Relaxed structures: Cu3SbS4

Biaxial strain was applied to Cu3SbS4 in the (001) plane. Positive strain is tensile. The atoms and the rest of the lattice relaxed, so that the only stress is the imposed one.

Cu3SbS4 (I-42m), -1% biaxial strain in the (001) plane, relaxed in r2SCAN (VASP):
{"group": "I-42m", "cell": {"a": 5.318, "c": 10.874}, "sites": [["Cu", "2b", 0, 0, 0.5], ["Cu", "4d", 0, 0.5, 0.25], ["S", "8i", 0.2381, 0.2381, 0.3687], ["Sb", "2a", 0, 0, 0]]}

Cu3SbS4 (I-42m), -1% biaxial strain in the (001) plane, relaxed in PBEsol (VASP):
{"group": "I-42m", "cell": {"a": 5.288, "c": 10.793}, "sites": [["Cu", "2b", 0, 0, 0.5], ["Cu", "4d", 0, 0.5, 0.25], ["S", "8i", 0.2335, 0.2335, 0.3667], ["Sb", "2a", 0, 0, 0]]}

Cu3SbS4 (I-42m), +1% biaxial strain in the (001) plane, relaxed in r2SCAN (VASP):
{"group": "I-42m", "cell": {"a": 5.426, "c": 10.599}, "sites": [["Cu", "2b", 0, 0, 0.5], ["Cu", "4d", 0, 0.5, 0.25], ["S", "8i", 0.2388, 0.2388, 0.3681], ["Sb", "2a", 0, 0, 0]]}

Cu3SbS4 (I-42m), +1% biaxial strain in the (001) plane, relaxed in PBEsol (VASP):
{"group": "I-42m", "cell": {"a": 5.395, "c": 10.503}, "sites": [["Cu", "2b", 0, 0, 0.5], ["Cu", "4d", 0, 0.5, 0.25], ["S", "8i", 0.2339, 0.2339, 0.3662], ["Sb", "2a", 0, 0, 0]]}

Cu3SbS4 (I-42m), +2% biaxial strain in the (001) plane, relaxed in r2SCAN (VASP):
{"group": "I-42m", "cell": {"a": 5.479, "c": 10.461}, "sites": [["Cu", "2b", 0, 0, 0.5], ["Cu", "4d", 0, 0.5, 0.25], ["S", "8i", 0.2391, 0.2391, 0.3679], ["Sb", "2a", 0, 0, 0]]}

Cu3SbS4 (I-42m), +2% biaxial strain in the (001) plane, relaxed in PBEsol (VASP):
{"group": "I-42m", "cell": {"a": 5.449, "c": 10.358}, "sites": [["Cu", "2b", 0, 0, 0.5], ["Cu", "4d", 0, 0.5, 0.25], ["S", "8i", 0.234, 0.234, 0.3659], ["Sb", "2a", 0, 0, 0]]}

Cu3SbS4 (I-42m), +2% biaxial strain in the (001) plane, other dimensions held, relaxed in r2SCAN (VASP):
{"group": "I-42m", "cell": {"a": 5.479, "c": 10.738}, "sites": [["Cu", "2b", 0, 0, 0.5], ["Cu", "4d", 0, 0.5, 0.25], ["S", "8i", 0.2394, 0.2394, 0.3684], ["Sb", "2a", 0, 0, 0]]}

Cu3SbS4 (I-42m), +2% biaxial strain in the (001) plane, other dimensions held, relaxed in PBEsol (VASP):
{"group": "I-42m", "cell": {"a": 5.449, "c": 10.648}, "sites": [["Cu", "2b", 0, 0, 0.5], ["Cu", "4d", 0, 0.5, 0.25], ["S", "8i", 0.2342, 0.2342, 0.3664], ["Sb", "2a", 0, 0, 0]]}
